Relaxed structures: Co2OS

In Co2OS, the spins of the Co atoms were started parallel, alternating in sign from one plane of Co to the next, or absent. The atoms, the lattice and the sizes of the moments relaxed in each state.

Co2OS (P-4m2), spins alternating (110) planes, relaxed in PBE (VASP):
{"group": "P-4m2", "cell": {"a": 2.932, "c": 5.613}, "sites": [["Co", "2g", 0, 0.5, 0.7234], ["O", "1c", 0.5, 0.5, 0.5], ["S", "1b", 0.5, 0.5, 0]]}

Co2OS (P-4m2), no spin, relaxed in PBE (VASP):
{"group": "P-4m2", "cell": {"a": 2.932, "c": 5.613}, "sites": [["Co", "2g", 0, 0.5, 0.7235], ["O", "1c", 0.5, 0.5, 0.5], ["S", "1b", 0.5, 0.5, 0]]}
